Relaxed structures: Pt2Cu5Ni

Biaxial strain was applied to Pt2Cu5Ni in the (100) plane. Positive strain is tensile. Indices refer to the conventional cell of the ordered crystal (I4/mmm). On the cubic axes of the simpler crystal in which Cu and Ni aren't told apart, (100) is of the type {110}. The atoms and the rest of the lattice relaxed, so that the only stress is the imposed one.

Pt2Cu5Ni (I4/mmm), relaxed in BEEF-vdW (VASP):
{"group": "I4/mmm", "cell": {"a": 5.287, "c": 7.496}, "sites": [["Cu", "2a", 0, 0, 0], ["Cu", "8f", 0.25, 0.25, 0.25], ["Ni", "2b", 0, 0, 0.5], ["Pt", "4c", 0, 0.5, 0]]}

Pt2Cu5Ni (I4/mmm), relaxed in r2SCAN+SOC (our DFT code):
{"group": "I4/mmm", "cell": {"a": 5.177, "c": 7.369}, "sites": [["Cu", "2a", 0, 0, 0], ["Cu", "8f", 0.25, 0.25, 0.25], ["Ni", "2b", 0, 0, 0.5], ["Pt", "4c", 0, 0.5, 0]]}

Pt2Cu5Ni (I4/mmm), relaxed in HSEsol (our DFT code):
{"group": "I4/mmm", "cell": {"a": 5.149, "c": 7.354}, "sites": [["Cu", "2a", 0, 0, 0], ["Cu", "8f", 0.25, 0.25, 0.25], ["Ni", "2b", 0, 0, 0.5], ["Pt", "4c", 0, 0.5, 0]]}

Pt2Cu5Ni (I4/mmm), relaxed in HSE06 (our DFT code):
{"group": "I4/mmm", "cell": {"a": 5.207, "c": 7.448}, "sites": [["Cu", "2a", 0, 0, 0], ["Cu", "8f", 0.25, 0.25, 0.25], ["Ni", "2b", 0, 0, 0.5], ["Pt", "4c", 0, 0.5, 0]]}

Pt2Cu5Ni (I4/mmm), -2% biaxial strain in the (100) plane, relaxed in r2SCAN (our DFT code):
{"group": "Immm", "cell": {"a": 5.079, "b": 5.296, "c": 7.219}, "sites": [["Cu", "2b", 0, 0.5, 0.5], ["Cu", "8k", 0.25, 0.25, 0.25], ["Ni", "2d", 0, 0.5, 0], ["Pt", "2a", 0, 0, 0], ["Pt", "2c", 0, 0, 0.5]]}

Pt2Cu5Ni (I4/mmm), -2% biaxial strain in the (100) plane, relaxed in PBEsol (our DFT code):
{"group": "Immm", "cell": {"a": 5.061, "b": 5.277, "c": 7.173}, "sites": [["Cu", "2b", 0, 0.5, 0.5], ["Cu", "8k", 0.25, 0.25, 0.25], ["Ni", "2d", 0, 0.5, 0], ["Pt", "2a", 0, 0, 0], ["Pt", "2c", 0, 0, 0.5]]}

Pt2Cu5Ni (I4/mmm), -2% biaxial strain in the (100) plane, relaxed in BEEF-vdW (VASP):
{"group": "Immm", "cell": {"a": 5.181, "b": 5.401, "c": 7.346}, "sites": [["Cu", "2b", 0, 0.5, 0.5], ["Cu", "8k", 0.25, 0.25, 0.25], ["Ni", "2d", 0, 0.5, 0], ["Pt", "2a", 0, 0, 0], ["Pt", "2c", 0, 0, 0.5]]}

Pt2Cu5Ni (I4/mmm), -2% biaxial strain in the (100) plane, relaxed in r2SCAN+SOC (our DFT code):
{"group": "Immm", "cell": {"a": 5.073, "b": 5.29, "c": 7.222}, "sites": [["Cu", "2b", 0, 0.5, 0.5], ["Cu", "8k", 0.25, 0.25, 0.25], ["Ni", "2d", 0, 0.5, 0], ["Pt", "2a", 0, 0, 0], ["Pt", "2c", 0, 0, 0.5]]}

Pt2Cu5Ni (I4/mmm), -2% biaxial strain in the (100) plane, relaxed in HSEsol (our DFT code):
{"group": "Immm", "cell": {"a": 5.046, "b": 5.258, "c": 7.206}, "sites": [["Cu", "2b", 0, 0.5, 0.5], ["Cu", "8k", 0.25, 0.25, 0.25], ["Ni", "2d", 0, 0.5, 0], ["Pt", "2a", 0, 0, 0], ["Pt", "2c", 0, 0, 0.5]]}

Pt2Cu5Ni (I4/mmm), -2% biaxial strain in the (100) plane, relaxed in HSE06 (our DFT code):
{"group": "Immm", "cell": {"a": 5.102, "b": 5.315, "c": 7.298}, "sites": [["Cu", "2b", 0, 0.5, 0.5], ["Cu", "8k", 0.25, 0.25, 0.25], ["Ni", "2d", 0, 0.5, 0], ["Pt", "2a", 0, 0, 0], ["Pt", "2c", 0, 0, 0.5]]}

Pt2Cu5Ni (I4/mmm), -1% biaxial strain in the (100) plane, relaxed in r2SCAN (our DFT code):
{"group": "Immm", "cell": {"a": 5.131, "b": 5.236, "c": 7.292}, "sites": [["Cu", "2b", 0, 0.5, 0.5], ["Cu", "8k", 0.25, 0.25, 0.25], ["Ni", "2d", 0, 0.5, 0], ["Pt", "2a", 0, 0, 0], ["Pt", "2c", 0, 0, 0.5]]}

Pt2Cu5Ni (I4/mmm), -1% biaxial strain in the (100) plane, relaxed in PBEsol (our DFT code):
{"group": "Immm", "cell": {"a": 5.113, "b": 5.218, "c": 7.246}, "sites": [["Cu", "2b", 0, 0.5, 0.5], ["Cu", "8k", 0.25, 0.25, 0.25], ["Ni", "2d", 0, 0.5, 0], ["Pt", "2a", 0, 0, 0], ["Pt", "2c", 0, 0, 0.5]]}

Pt2Cu5Ni (I4/mmm), -1% biaxial strain in the (100) plane, relaxed in BEEF-vdW (VASP):
{"group": "Immm", "cell": {"a": 5.234, "b": 5.341, "c": 7.421}, "sites": [["Cu", "2b", 0, 0.5, 0.5], ["Cu", "8k", 0.25, 0.25, 0.25], ["Ni", "2d", 0, 0.5, 0], ["Pt", "2a", 0, 0, 0], ["Pt", "2c", 0, 0, 0.5]]}

Pt2Cu5Ni (I4/mmm), -1% biaxial strain in the (100) plane, relaxed in r2SCAN+SOC (our DFT code):
{"group": "Immm", "cell": {"a": 5.125, "b": 5.23, "c": 7.296}, "sites": [["Cu", "2b", 0, 0.5, 0.5], ["Cu", "8k", 0.25, 0.25, 0.25], ["Ni", "2d", 0, 0.5, 0], ["Pt", "2a", 0, 0, 0], ["Pt", "2c", 0, 0, 0.5]]}

Pt2Cu5Ni (I4/mmm), -1% biaxial strain in the (100) plane, relaxed in HSEsol (our DFT code):
{"group": "Immm", "cell": {"a": 5.098, "b": 5.202, "c": 7.279}, "sites": [["Cu", "2b", 0, 0.5, 0.5], ["Cu", "8k", 0.25, 0.25, 0.25], ["Ni", "2d", 0, 0.5, 0], ["Pt", "2a", 0, 0, 0], ["Pt", "2c", 0, 0, 0.5]]}

Pt2Cu5Ni (I4/mmm), -1% biaxial strain in the (100) plane, relaxed in HSE06 (our DFT code):
{"group": "Immm", "cell": {"a": 5.155, "b": 5.26, "c": 7.372}, "sites": [["Cu", "2b", 0, 0.5, 0.5], ["Cu", "8k", 0.25, 0.25, 0.25], ["Ni", "2d", 0, 0.5, 0], ["Pt", "2a", 0, 0, 0], ["Pt", "2c", 0, 0, 0.5]]}

Pt2Cu5Ni (I4/mmm), +1% biaxial strain in the (100) plane, relaxed in r2SCAN (our DFT code):
{"group": "Immm", "cell": {"a": 5.137, "b": 5.235, "c": 7.44}, "sites": [["Cu", "2d", 0, 0.5, 0], ["Cu", "8k", 0.25, 0.25, 0.25], ["Ni", "2b", 0, 0.5, 0.5], ["Pt", "2a", 0, 0, 0], ["Pt", "2c", 0, 0, 0.5]]}

Pt2Cu5Ni (I4/mmm), +1% biaxial strain in the (100) plane, relaxed in PBEsol (our DFT code):
{"group": "Immm", "cell": {"a": 5.119, "b": 5.216, "c": 7.393}, "sites": [["Cu", "2d", 0, 0.5, 0], ["Cu", "8k", 0.25, 0.25, 0.25], ["Ni", "2b", 0, 0.5, 0.5], ["Pt", "2a", 0, 0, 0], ["Pt", "2c", 0, 0, 0.5]]}

Pt2Cu5Ni (I4/mmm), +1% biaxial strain in the (100) plane, relaxed in BEEF-vdW (VASP):
{"group": "Immm", "cell": {"a": 5.24, "b": 5.34, "c": 7.571}, "sites": [["Cu", "2d", 0, 0.5, 0], ["Cu", "8k", 0.25, 0.25, 0.25], ["Ni", "2b", 0, 0.5, 0.5], ["Pt", "2a", 0, 0, 0], ["Pt", "2c", 0, 0, 0.5]]}

Pt2Cu5Ni (I4/mmm), +1% biaxial strain in the (100) plane, relaxed in r2SCAN+SOC (our DFT code):
{"group": "Immm", "cell": {"a": 5.131, "b": 5.229, "c": 7.443}, "sites": [["Cu", "2d", 0, 0.5, 0], ["Cu", "8k", 0.25, 0.25, 0.25], ["Ni", "2b", 0, 0.5, 0.5], ["Pt", "2a", 0, 0, 0], ["Pt", "2c", 0, 0, 0.5]]}

Pt2Cu5Ni (I4/mmm), +1% biaxial strain in the (100) plane, relaxed in HSEsol (our DFT code):
{"group": "Immm", "cell": {"a": 5.104, "b": 5.201, "c": 7.426}, "sites": [["Cu", "2d", 0, 0.5, 0], ["Cu", "8k", 0.25, 0.25, 0.25], ["Ni", "2b", 0, 0.5, 0.5], ["Pt", "2a", 0, 0, 0], ["Pt", "2c", 0, 0, 0.5]]}

Pt2Cu5Ni (I4/mmm), +1% biaxial strain in the (100) plane, relaxed in HSE06 (our DFT code):
{"group": "Immm", "cell": {"a": 5.161, "b": 5.259, "c": 7.521}, "sites": [["Cu", "2d", 0, 0.5, 0], ["Cu", "8k", 0.25, 0.25, 0.25], ["Ni", "2b", 0, 0.5, 0.5], ["Pt", "2a", 0, 0, 0], ["Pt", "2c", 0, 0, 0.5]]}

Pt2Cu5Ni (I4/mmm), +2% biaxial strain in the (100) plane, relaxed in r2SCAN (our DFT code):
{"group": "Immm", "cell": {"a": 5.097, "b": 5.287, "c": 7.513}, "sites": [["Cu", "2d", 0, 0.5, 0], ["Cu", "8k", 0.25, 0.25, 0.25], ["Ni", "2b", 0, 0.5, 0.5], ["Pt", "2a", 0, 0, 0], ["Pt", "2c", 0, 0, 0.5]]}

Pt2Cu5Ni (I4/mmm), +2% biaxial strain in the (100) plane, relaxed in PBEsol (our DFT code):
{"group": "Immm", "cell": {"a": 5.08, "b": 5.268, "c": 7.466}, "sites": [["Cu", "2d", 0, 0.5, 0], ["Cu", "8k", 0.25, 0.25, 0.25], ["Ni", "2b", 0, 0.5, 0.5], ["Pt", "2a", 0, 0, 0], ["Pt", "2c", 0, 0, 0.5]]}

Pt2Cu5Ni (I4/mmm), +2% biaxial strain in the (100) plane, relaxed in BEEF-vdW (VASP):
{"group": "Immm", "cell": {"a": 5.202, "b": 5.393, "c": 7.646}, "sites": [["Cu", "2d", 0, 0.5, 0], ["Cu", "8k", 0.25, 0.25, 0.25], ["Ni", "2b", 0, 0.5, 0.5], ["Pt", "2a", 0, 0, 0], ["Pt", "2c", 0, 0, 0.5]]}

Pt2Cu5Ni (I4/mmm), +2% biaxial strain in the (100) plane, relaxed in r2SCAN+SOC (our DFT code):
{"group": "Immm", "cell": {"a": 5.09, "b": 5.28, "c": 7.517}, "sites": [["Cu", "2d", 0, 0.5, 0], ["Cu", "8k", 0.25, 0.25, 0.25], ["Ni", "2b", 0, 0.5, 0.5], ["Pt", "2a", 0, 0, 0], ["Pt", "2c", 0, 0, 0.5]]}

Pt2Cu5Ni (I4/mmm), +2% biaxial strain in the (100) plane, relaxed in HSEsol (our DFT code):
{"group": "Immm", "cell": {"a": 5.068, "b": 5.252, "c": 7.5}, "sites": [["Cu", "2d", 0, 0.5, 0], ["Cu", "8k", 0.25, 0.25, 0.25], ["Ni", "2b", 0, 0.5, 0.5], ["Pt", "2a", 0, 0, 0], ["Pt", "2c", 0, 0, 0.5]]}

Pt2Cu5Ni (I4/mmm), +2% biaxial strain in the (100) plane, relaxed in HSE06 (our DFT code):
{"group": "Immm", "cell": {"a": 5.125, "b": 5.311, "c": 7.596}, "sites": [["Cu", "2d", 0, 0.5, 0], ["Cu", "8k", 0.25, 0.25, 0.25], ["Ni", "2b", 0, 0.5, 0.5], ["Pt", "2a", 0, 0, 0], ["Pt", "2c", 0, 0, 0.5]]}

Pt2Cu5Ni (I4/mmm), +2% biaxial strain in the (100) plane, other dimensions held, relaxed in r2SCAN (our DFT code):
{"group": "Immm", "cell": {"a": 5.183, "b": 5.287, "c": 7.513}, "sites": [["Cu", "2d", 0, 0.5, 0], ["Cu", "8k", 0.25, 0.25, 0.25], ["Ni", "2b", 0, 0.5, 0.5], ["Pt", "2a", 0, 0, 0], ["Pt", "2c", 0, 0, 0.5]]}

Pt2Cu5Ni (I4/mmm), +2% biaxial strain in the (100) plane, other dimensions held, relaxed in PBEsol (our DFT code):
{"group": "Immm", "cell": {"a": 5.165, "b": 5.268, "c": 7.466}, "sites": [["Cu", "2d", 0, 0.5, 0], ["Cu", "8k", 0.25, 0.25, 0.25], ["Ni", "2b", 0, 0.5, 0.5], ["Pt", "2a", 0, 0, 0], ["Pt", "2c", 0, 0, 0.5]]}

Pt2Cu5Ni (I4/mmm), +2% biaxial strain in the (100) plane, other dimensions held, relaxed in BEEF-vdW (VASP):
{"group": "Immm", "cell": {"a": 5.287, "b": 5.393, "c": 7.646}, "sites": [["Cu", "2d", 0, 0.5, 0], ["Cu", "8k", 0.25, 0.25, 0.25], ["Ni", "2b", 0, 0.5, 0.5], ["Pt", "2a", 0, 0, 0], ["Pt", "2c", 0, 0, 0.5]]}

Pt2Cu5Ni (I4/mmm), +2% biaxial strain in the (100) plane, other dimensions held, relaxed in r2SCAN+SOC (our DFT code):
{"group": "Immm", "cell": {"a": 5.177, "b": 5.28, "c": 7.517}, "sites": [["Cu", "2d", 0, 0.5, 0], ["Cu", "8k", 0.25, 0.25, 0.25], ["Ni", "2b", 0, 0.5, 0.5], ["Pt", "2a", 0, 0, 0], ["Pt", "2c", 0, 0, 0.5]]}

Pt2Cu5Ni (I4/mmm), +2% biaxial strain in the (100) plane, other dimensions held, relaxed in HSEsol (our DFT code):
{"group": "Immm", "cell": {"a": 5.149, "b": 5.252, "c": 7.5}, "sites": [["Cu", "2d", 0, 0.5, 0], ["Cu", "8k", 0.25, 0.25, 0.25], ["Ni", "2b", 0, 0.5, 0.5], ["Pt", "2a", 0, 0, 0], ["Pt", "2c", 0, 0, 0.5]]}

Pt2Cu5Ni (I4/mmm), +2% biaxial strain in the (100) plane, other dimensions held, relaxed in HSE06 (our DFT code):
{"group": "Immm", "cell": {"a": 5.207, "b": 5.311, "c": 7.596}, "sites": [["Cu", "2d", 0, 0.5, 0], ["Cu", "8k", 0.25, 0.25, 0.25], ["Ni", "2b", 0, 0.5, 0.5], ["Pt", "2a", 0, 0, 0], ["Pt", "2c", 0, 0, 0.5]]}
